Orthorhombic Mg2Ni4As3P from first principles

This crystal was modelled from MgNi2P2 (I4/mmm) by replacing 75% of the P by As in an ordered pattern.

The geometry is from PBEsol (420 eV cutoff) under symmetry constraints. Values from the machine-learned potential PET-OMat-S follow a separate relaxation.

Computing times, on virtual CPUs of a shared AMD EPYC server
Method | k-points | One run
PBEsol | 10×10×8 | 4 min on 1 CPU
r2SCAN | 10×10×8 | 3.4 min on 1 CPU
PET-OMat-S | n/a | under 1 s on 1 CPU
PBEsol+DMFT (w2dynamics) | 8×8×6 | not given
One run is the wall time to compute the 10-atom cell from scratch, at fixed geometry with those k-points, plus any analysis of its bands, orbitals and charges, which differs between methods. DMFT's k-points and times are for primitive cells, which can have fewer atoms, and one run covers its bands and all the iterations of its loop.

A machine-learned potential finds that this structure, once disturbed, distorts and gains at least 25 meV per atom. The properties listed below are for a state with no moment on Ni. The formation energy's elemental references include orthorhombic P. The density of states is a broadened average over interpolated bands, and can be 20% or more from the value at the Fermi level itself. The k-mesh alone changes the proportions of a cell here by 0.9%, so axial ratios and single lattice constants are uncertain by about that much.

The crystal is orthorhombic (Amm2). Its primitive cell in extended XYZ format, in Å:
10
Lattice="-1.9167 -1.9167 4.629 1.9167 1.9167 4.629 -4.1537 4.1537 0" pbc="T T T"
Mg 0 0 0.065
Mg -2.077 2.077 4.675
As -2.077 2.077 8.159
As 0 0 3.382
As 0 0 5.848
P -2.077 2.077 1.193
Ni -0.182 2.057 2.27
Ni -3.972 2.097 2.27
Ni -2.057 0.182 2.27
Ni -2.097 3.972 2.27

At 0 K, PBEsol finds it unstable, with imaginary vibration at the zone centre (down to 39i cm⁻¹).

Method | Formation energy (eV/atom) | Volume per atom (Å³) | Density of states within 0.4 eV of E_F (states/eV per atom)
PBEsol | −0.400 | 14.74 | 0.45
PET-OMat-S | −0.350 | 15.25 | n/a

It has no band gap in PBEsol, and the states at the Fermi level are mainly Ni d and As p. Dynamical mean-field theory (PBEsol+DMFT in w2dynamics; U = 8.5 eV and J = 0.93 eV on Ni d; a static U of 2 eV on As p and 2 eV on P p) describes the paramagnet at 600 K. Such results depend on U and J, and some true Mott insulators stay metals. The paramagnet is a Fermi liquid. It has a mass enhancement of 1.2 and no large unscreened d moment.